Relaxed structures: Ba2LaTaSe6

In Ba2LaTaSe6, every Ba atom was replaced by Mg, Ca or Sr. Each began in the structure of Ba2LaTaSe6, and the atoms and the lattice relaxed within its symmetry.

Ba2LaTaSe6 (R-3), relaxed in GAM (VASP):
{"group": "R-3", "cell": {"a": 7.838, "c": 18.237}, "sites": [["Ba", "6c", 0, 0, 0.265], ["La", "3a", 0, 0, 0], ["Se", "18f", 0.0313, 0.4365, 0.2477], ["Ta", "3b", 0, 0, 0.5]]}

Ba2LaTaSe6 (R-3), relaxed in r2SCAN+D3(BJ)-ATM (our DFT code):
{"group": "R-3", "cell": {"a": 7.708, "c": 17.748}, "sites": [["Ba", "6c", 0, 0, 0.2604], ["La", "3a", 0, 0, 0], ["Se", "18f", 0.0301, 0.4365, 0.2485], ["Ta", "3b", 0, 0, 0.5]]}

Mg2LaTaSe6 (R-3), relaxed in PBEsol (our DFT code):
{"group": "R-3", "cell": {"a": 6.979, "c": 18.046}, "sites": [["La", "3a", 0, 0, 0], ["Mg", "6c", 0, 0, 0.318], ["Se", "18f", 0.0132, 0.3081, 0.4189], ["Ta", "3b", 0, 0, 0.5]]}

Mg2LaTaSe6 (R-3), relaxed in GAM (VASP):
{"group": "R-3", "cell": {"a": 7.177, "c": 18.322}, "sites": [["La", "3a", 0, 0, 0], ["Mg", "6c", 0, 0, 0.3166], ["Se", "18f", 0.0112, 0.3016, 0.4177], ["Ta", "3b", 0, 0, 0.5]]}

Ca2LaTaSe6 (R-3), relaxed in PBEsol (our DFT code):
{"group": "R-3", "cell": {"a": 7.323, "c": 18.039}, "sites": [["Ca", "6c", 0, 0, 0.3023], ["La", "3a", 0, 0, 0], ["Se", "18f", 0.0234, 0.2984, 0.5815], ["Ta", "3b", 0, 0, 0.5]]}

Ca2LaTaSe6 (R-3), relaxed in GAM (VASP):
{"group": "R-3", "cell": {"a": 7.492, "c": 18.518}, "sites": [["Ca", "6c", 0, 0, 0.303], ["La", "3a", 0, 0, 0], ["Se", "18f", 0.0221, 0.7267, 0.5811], ["Ta", "3b", 0, 0, 0.5]]}

Sr2LaTaSe6 (R-3), relaxed in PBEsol (our DFT code):
{"group": "R-3", "cell": {"a": 7.537, "c": 17.764}, "sites": [["La", "3a", 0, 0, 0], ["Se", "18f", 0.0332, 0.4146, 0.249], ["Sr", "6c", 0, 0, 0.2846], ["Ta", "3b", 0, 0, 0.5]]}

Sr2LaTaSe6 (R-3), relaxed in GAM (VASP):
{"group": "R-3", "cell": {"a": 7.695, "c": 18.417}, "sites": [["La", "3a", 0, 0, 0], ["Se", "18f", 0.0349, 0.4144, 0.2477], ["Sr", "6c", 0, 0, 0.2877], ["Ta", "3b", 0, 0, 0.5]]}

Sr2LaTaSe6 (R-3), relaxed in r2SCAN+D3(BJ)-ATM (our DFT code):
{"group": "R-3", "cell": {"a": 7.579, "c": 17.904}, "sites": [["La", "3a", 0, 0, 0], ["Se", "18f", 0.0335, 0.4145, 0.2485], ["Sr", "6c", 0, 0, 0.2834], ["Ta", "3b", 0, 0, 0.5]]}

Sr2LaTaSe6 (R-3), held on the lattice of Ba2LaTaSe6, relaxed in r2SCAN (our DFT code):
{"group": "R-3", "cell": {"a": 7.733, "c": 17.88}, "sites": [["La", "3a", 0, 0, 0], ["Se", "18f", 0.0366, 0.4176, 0.2493], ["Sr", "6c", 0, 0, 0.2833], ["Ta", "3b", 0, 0, 0.5]]}

Sr2LaTaSe6 (R-3), held on the lattice of Ba2LaTaSe6, relaxed in PBEsol (our DFT code):
{"group": "R-3", "cell": {"a": 7.668, "c": 17.526}, "sites": [["La", "3a", 0, 0, 0], ["Se", "18f", 0.0361, 0.417, 0.2501], ["Sr", "6c", 0, 0, 0.2824], ["Ta", "3b", 0, 0, 0.5]]}

Sr2LaTaSe6 (R-3), held on the lattice of Ba2LaTaSe6, relaxed in GAM (VASP):
{"group": "R-3", "cell": {"a": 7.838, "c": 18.237}, "sites": [["La", "3a", 0, 0, 0], ["Se", "18f", 0.0379, 0.4171, 0.2486], ["Sr", "6c", 0, 0, 0.2865], ["Ta", "3b", 0, 0, 0.5]]}
